Crystal record: Pb4Cd2O4BrCl3 (P1)

This crystal was derived from Pb2CdO2Cl2 (C2/m) by replacing 25% of the Cl by Br in an ordered pattern.

Method
Our DFT code relaxed the cell in r2SCAN+rVV10, with our DFT code's soft PAW datasets, plane waves to 500 eV, Gaussian smearing of 0.02 eV. That geometry also served for the hybrid HSE06 (our DFT code). A copy was also relaxed with rVV10 (our DFT code).

Computing times, on virtual CPUs of a shared AMD EPYC server
Method | k-points | One run
r2SCAN+rVV10 (our DFT code) | 4×4×4 | 77 s on 2 CPUs
r2SCAN+rVV10 (VASP) | 4×4×4 | not given
rVV10 (our DFT code) | 4×4×4 | 2 min on 1 CPU
r2SCAN+rVV10 (our DFT code, second run) | 4×4×4 | 55 s on 2 CPUs
B3PW91 (VASP) | 2×2×2 | not given
HSE06 (our DFT code) | 2×2×2 | 73 s on 1 CPU
One run is the wall time to compute the 14-atom cell from scratch, at fixed geometry with those k-points, plus any analysis of its bands, orbitals and charges, which differs between methods.

Spin-orbit coupling is left out of the properties listed below, though the crystal holds Pb. The formation energy's elemental references include the Br2 molecule.

Structure
The crystal is triclinic (P1). Its primitive cell in extended XYZ format, in Å:
14
Lattice="6.1554 -1.9115 -0.0853 1.9454 1.9106 6.4532 0.0001 -7.6457 0.001" pbc="T T T"
O 2.114 -7.641 0.421
O 2.107 -3.827 0.405
O 5.99 0.001 5.958
O 5.994 -3.826 5.966
Br 2.348 0.003 4.421
Cl 2.368 -3.828 4.548
Cl 5.731 -7.645 1.86
Cl 5.746 -3.823 1.837
Cd 6.152 -9.533 -0.047
Cd 6.152 -5.759 -0.054
Pb 5.204 -1.917 4.86
Pb 5.211 -5.731 4.871
Pb 2.906 -5.725 1.502
Pb 2.893 -1.92 1.496

Properties
Property | Method and value
Band gap (eV) | r2SCAN+rVV10 gives 2.67, HSE06 gives 3.28, rVV10 gives 2.17
Formation energy (eV/atom) | r2SCAN+rVV10 gives −1.417, rVV10 gives −1.347
Volume per atom (Å³) | r2SCAN+rVV10 gives 21.79, rVV10 gives 22.58
Harmonic-mean electron mass (m_e) | r2SCAN+rVV10 gives 0.473
Harmonic-mean hole mass (m_e) | r2SCAN+rVV10 gives 1.28

In r2SCAN+rVV10 the gap is indirect; the conduction edge is mainly Pb p.

Stability
At 0 K, rVV10 finds no imaginary vibration at the zone centre.